Relaxed structures: Ba3SrSi8

Biaxial strain was applied to Ba3SrSi8 in the (001) plane. Positive strain is tensile. Indices refer to the conventional cell of the ordered crystal (Cmmm). On the hexagonal axes of the simpler crystal in which Sr and Ba aren't told apart, (001) is of the type {10-10}. The atoms and the rest of the lattice relaxed, so that the only stress is the imposed one.

Ba3SrSi8 (Cmmm), -1.6% biaxial strain in the (001) plane, relaxed in PBEsol (GPAW):
{"group": "Cmmm", "cell": {"a": 8.195, "b": 9.657, "c": 7.186}, "sites": [["Ba", "2a", 0, 0, 0], ["Ba", "4h", 0.2489, 0, 0.5], ["Si", "8m", 0.25, 0.25, 0.165], ["Si", "8n", 0, 0.2535, 0.3325], ["Sr", "2b", 0, 0.5, 0]]}

Ba3SrSi8 (Cmmm), -0.8% biaxial strain in the (001) plane, relaxed in PBEsol (GPAW):
{"group": "Cmmm", "cell": {"a": 8.261, "b": 9.735, "c": 7.066}, "sites": [["Ba", "2a", 0, 0, 0], ["Ba", "4h", 0.2486, 0, 0.5], ["Si", "8m", 0.25, 0.25, 0.1665], ["Si", "8n", 0, 0.2539, 0.331], ["Sr", "2b", 0, 0.5, 0]]}

Ba3SrSi8 (Cmmm), +0.8% biaxial strain in the (001) plane, relaxed in PBEsol (GPAW):
{"group": "Cmmm", "cell": {"a": 8.395, "b": 9.892, "c": 6.983}, "sites": [["Ba", "2a", 0, 0, 0], ["Ba", "4h", 0.2486, 0, 0.5], ["Si", "8m", 0.25, 0.25, 0.1685], ["Si", "8n", 0, 0.2542, 0.3294], ["Sr", "2b", 0, 0.5, 0]]}

Ba3SrSi8 (Cmmm), +1.6% biaxial strain in the (001) plane, relaxed in PBEsol (GPAW):
{"group": "Cmmm", "cell": {"a": 8.461, "b": 9.971, "c": 6.929}, "sites": [["Ba", "2a", 0, 0, 0], ["Ba", "4h", 0.2483, 0, 0.5], ["Si", "8m", 0.25, 0.25, 0.1701], ["Si", "8n", 0, 0.2546, 0.3282], ["Sr", "2b", 0, 0.5, 0]]}

Ba3SrSi8 (Cmmm), +1.6% biaxial strain in the (001) plane, other dimensions held, relaxed in PBEsol (GPAW):
{"group": "Cmmm", "cell": {"a": 8.461, "b": 9.971, "c": 7.025}, "sites": [["Ba", "2a", 0, 0, 0], ["Ba", "4h", 0.2487, 0, 0.5], ["Si", "8m", 0.25, 0.25, 0.1687], ["Si", "8n", 0, 0.254, 0.3292], ["Sr", "2b", 0, 0.5, 0]]}
